Relaxed structures: HfTiO4

In HfTiO4, one O atom in 16 (site 1 of 4) was replaced by N or Cl. All runs used one cell of 24 atoms, in which the atoms and the lattice relaxed.

N substituting for O (site 1 of 4) in HfTiO4 (Pmn21), 1 in 16, spin-polarized, relaxed in PBEsol (VASP):
24
Lattice="6.2403 -3.9028 -0.0168 -6.2403 -3.9028 0.0168 0.0245 3.9028 -9.1702" pbc="T T T"
O 1.444 -1.937 -8.364
O 1.444 1.937 -8.364
Ti -4.68 0 -7.909
Ti 1.56 0 -7.892
O -3.164 0 -6.962
O 0.037 -3.903 -6.936
O 0.061 0 -6.888
O 3.037 0 -6.905
Hf -1.552 -3.903 -5.84
Hf -1.561 0 -5.84
O -1.622 -1.951 -5.303
O 4.619 -1.952 -5.32
O -1.464 -3.903 -3.765
O -1.472 0 -3.762
Ti -1.543 -1.952 -3.327
Ti 4.697 -1.951 -3.343
O 3.177 -1.956 -2.423
O -3.063 -1.946 -2.406
O -0.085 -5.838 -2.26
O -0.085 -1.968 -2.26
Hf 1.582 -5.814 -1.275
Hf 1.582 -1.992 -1.275
N -4.485 -3.903 -0.746
O 1.831 -3.903 -0.678

Cl substituting for O (site 1 of 4) in HfTiO4 (Pmn21), 1 in 16, spin-polarized, relaxed in PBEsol (VASP):
24
Lattice="6.0302 -3.8147 0.1028 -6.0302 -3.8147 -0.1028 -0.1534 3.8147 -9.4797" pbc="T T T"
O 1.61 -1.959 -8.712
O 1.61 1.959 -8.712
Ti -4.39 0 -8.185
Ti 1.627 0 -8.228
O -2.823 0 -7.31
O 3.164 0 -7.314
O 0.292 0 -7.062
O 0.322 -3.815 -6.867
Hf -1.443 -3.815 -6.074
Hf -1.382 0 -6.036
O -1.384 -1.908 -5.469
O 4.646 -1.906 -5.366
O -1.83 -3.815 -4.022
O -1.745 0 -3.94
Ti -1.655 -1.933 -3.486
Ti 4.375 -1.881 -3.383
O -0.129 -5.594 -2.589
O -0.129 -2.036 -2.589
O -3.104 -2.026 -2.375
O 2.927 -1.789 -2.272
Hf 1.316 -5.739 -1.247
Hf 1.316 -1.891 -1.247
O 1.302 -3.815 -0.719
Cl 5.728 -3.815 -0.345
